Relaxed structures: Pb2ZnTe3

In Pb2ZnTe3, every Te atom was replaced by S or Se. Each began in the structure of Pb2ZnTe3, and the atoms and the lattice relaxed within its symmetry.

Pb2ZnTe3 (I4/mmm), unstable to distortion according to a learned potential, relaxed in PBE (VASP):
{"group": "I4/mmm", "cell": {"a": 4.559, "c": 18.586}, "sites": [["Pb", "4e", 0, 0, 0.1657], ["Te", "2a", 0, 0, 0], ["Te", "4e", 0, 0, 0.3516], ["Zn", "2b", 0, 0, 0.5]]}
